Relaxed structures: Ca2CuO2Br2

In a sheet of Ca2CuO2Br2, one Br atom in 8 was replaced by S, Se or Te. All runs used one cell of 28 atoms, in which the atoms and the in-plane lattice relaxed.

S substituting for Br in a sheet of Ca2CuO2Br2, 1 in 8, relaxed in PBEsol:
28
Lattice="-7.6355 0 0 0 -7.6355 0 0 0 18.9214" pbc="T T F"
Br -3.818 -3.818 6.496
Br 0 -3.818 6.456
Br -3.818 0 6.456
S 0 0 6.995
Ca -5.743 -5.743 7.868
Ca -1.893 -5.743 7.868
Ca -5.743 -1.893 7.868
Ca -1.893 -1.893 7.868
Cu 0 0 9.316
Cu -3.818 -3.818 9.437
O -3.818 -5.732 9.457
O 0 -5.694 9.48
O -5.732 -3.818 9.457
O -1.903 -3.818 9.457
Cu 0 -3.818 9.47
O -3.818 -1.903 9.457
O 0 -1.941 9.48
O -5.694 0 9.48
Cu -3.818 0 9.47
O -1.941 0 9.48
Ca -5.721 -5.721 10.985
Ca -1.915 -5.721 10.985
Ca -5.721 -1.915 10.985
Ca -1.915 -1.915 10.985
Br 0 0 12.333
Br -3.818 -3.818 12.418
Br 0 -3.818 12.443
Br -3.818 0 12.443

Se substituting for Br in a sheet of Ca2CuO2Br2, 1 in 8, relaxed in PBEsol:
28
Lattice="-7.6494 0 0 0 -7.6494 0 0 0 18.9214" pbc="T T F"
Br -3.825 -3.825 6.493
Br 0 -3.825 6.477
Br -3.825 0 6.477
Se 0 0 6.832
Ca -5.731 -5.731 7.881
Ca -1.919 -5.731 7.881
Ca -5.731 -1.919 7.881
Ca -1.919 -1.919 7.881
Cu 0 0 9.303
O -3.825 -5.741 9.47
O 0 -5.709 9.473
O -5.741 -3.825 9.47
Cu -3.825 -3.825 9.47
O -1.909 -3.825 9.47
Cu 0 -3.825 9.471
O -3.825 -1.909 9.47
O 0 -1.94 9.473
O -5.709 0 9.473
Cu -3.825 0 9.471
O -1.94 0 9.473
Ca -5.736 -5.736 10.99
Ca -1.913 -5.736 10.99
Ca -5.736 -1.913 10.99
Ca -1.913 -1.913 10.99
Br 0 0 12.347
Br -3.825 -3.825 12.422
Br 0 -3.825 12.44
Br -3.825 0 12.44

Te substituting for Br in a sheet of Ca2CuO2Br2, 1 in 8, relaxed in PBEsol:
28
Lattice="-7.6654 0 0 0 -7.6654 0 0 0 18.9214" pbc="T T F"
Br -3.833 -3.833 6.499
Br 0 -3.833 6.51
Br -3.833 0 6.51
Te 0 0 6.484
Ca -5.716 -5.716 7.914
Ca -1.95 -5.716 7.914
Ca -5.716 -1.95 7.914
Ca -1.95 -1.95 7.914
Cu 0 0 9.245
O -3.833 -5.751 9.496
O 0 -5.728 9.459
O -5.751 -3.833 9.496
Cu -3.833 -3.833 9.525
O -1.914 -3.833 9.496
Cu 0 -3.833 9.474
O -3.833 -1.914 9.496
O 0 -1.938 9.459
O -5.728 0 9.459
Cu -3.833 0 9.474
O -1.938 0 9.459
Ca -5.759 -5.759 11.003
Ca -1.906 -5.759 11.003
Ca -5.759 -1.906 11.003
Ca -1.906 -1.906 11.003
Br -3.833 -3.833 12.432
Br 0 -3.833 12.441
Br -3.833 0 12.441
Br 0 0 12.377
